Relaxed structures: RuCoSi4

In RuCoSi4, every Co atom was replaced by Fe, Ni or Ir. Each began in the structure of RuCoSi4, and the atoms and the lattice relaxed within its symmetry.

RuFeSi4 (R-3m), unstable to distortion according to a learned potential, relaxed in PBEsol (Quantum ESPRESSO):
{"group": "R-3m", "cell": {"a": 3.691, "c": 20.844}, "sites": [["Fe", "3a", 0, 0, 0], ["Ru", "3b", 0, 0, 0.5], ["Si", "6c", 0, 0, 0.1093], ["Si", "6c", 0, 0, 0.3765]]}

RuIrSi4 (R-3m), held on the lattice of RuCoSi4, relaxed in PBEsol (Quantum ESPRESSO):
{"group": "R-3m", "cell": {"a": 3.737, "c": 20.229}, "sites": [["Ir", "3a", 0, 0, 0], ["Ru", "3b", 0, 0, 0.5], ["Si", "6c", 0, 0, 0.1184], ["Si", "6c", 0, 0, 0.3836]]}
